Computed properties of NaGaCl3Br (Cm)

NaGaCl3Br was modelled from AgGaCl3Br (P1) by replacing Ag by Na, then rearranging the Cl and Br atoms into a pattern of space group Cm.

We optimised the atoms and lattice with plane-wave PBEsol in GPAW, keeping the symmetry. We then ran the hybrid HSE06 (VASP) on the result. For comparison we relaxed it with the machine-learned potential MACE-MPA-0.

Computing times, on virtual CPUs of a shared Intel Xeon server
Method | k-points | One run
PBEsol (GPAW) | 4×4×4 | 5.1 min on 2 CPUs
r2SCAN (VASP) | 4×4×4 | not given
TASK (VASP) | 4×4×4 | not given
DD-RSH-CAM (VASP) | 2×2×2 | not given
HSE06 (VASP) | 2×2×2 | not given
HSE06+BSE (VASP) | 3×3×3 | not given
MACE-MPA-0 | n/a | under 1 s on 1 CPU
One run is the wall time to compute the 12-atom cell from scratch, at fixed geometry with those k-points, plus any analysis of its bands, orbitals and charges, which differs between methods. One run of DD-RSH-CAM (VASP) leaves out the run for its permittivity. The time of a method with +BSE in its name includes its semilocal bands and screening, but not the run whose gap it borrows.

The formation energy's elemental references include the Br2 molecule.

The crystal is monoclinic (Cm). Its primitive cell in POSCAR format:
NaGaCl3Br
1.0
-7.0161 0.0282 0.2239
-0.0616 -0.0399 -7.0194
0.0366 -7.2155 0.103
Cl Br Ga Na
6 2 2 2
Direct
0.1846 0.6237 0.6872
0.8344 0.9739 0.6872
0.1663 0.9557 0.2972
0.6961 0.4855 0.8307
0.8119 0.6012 0.3321
0.342 0.1313 0.7721
0.6779 0.0919 0.1818
0.3026 0.4673 0.1818
0.0027 0.7921 0.503
0.5021 0.2914 0.9891
0.9724 0.7618 0.998
0.5418 0.3312 0.4996

Band gap (eV): PBEsol gives 3.72, HSE06 gives 5.21
Formation energy (eV/atom): PBEsol gives −1.375, MACE-MPA-0 gives −1.464
Volume per atom (Å³): PBEsol gives 29.62, MACE-MPA-0 gives 34.74
Harmonic-mean electron mass (m_e): PBEsol gives 0.629

In PBEsol the gap is direct in this ordered cell; the valence edge is mainly Br p and Cl p. The hybrid DD-RSH-CAM in the program VASP disagrees on the band gap, giving 7.28 eV. Excitons were added by the Bethe-Salpeter equation (HSE06+BSE, in VASP), on PBEsol bands moved rigidly to the gap of HSE06. A supercell's folded zone can make an indirect gap and its exciton count as direct. In tests, such excitons' binding energies lay up to 35% above those of published calculations. The ions are held still. In a polar crystal their screening weakens the real binding, at times severalfold if it is well under 1 eV. The equation's k-mesh and limited bands can put its refractive index 5% off, or 10% near the absorption edge. HSE06's gap is often 1 to 3 eV too narrow in a wide-gap crystal, and about 1 eV in a thin film, which puts the excitons too low by as much, and an index up to 15% too high. In HSE06+BSE, the lowest direct exciton's binding energy is 1.62 eV, the lowest bright exciton's energy is 4.17 eV and the mean refractive index at 589 nm is 1.83. The binding energy counts from the smallest direct gap, and that exciton is dark or weak.

At 0 K, MACE-MPA-0 finds a vibration that is very soft or unstable.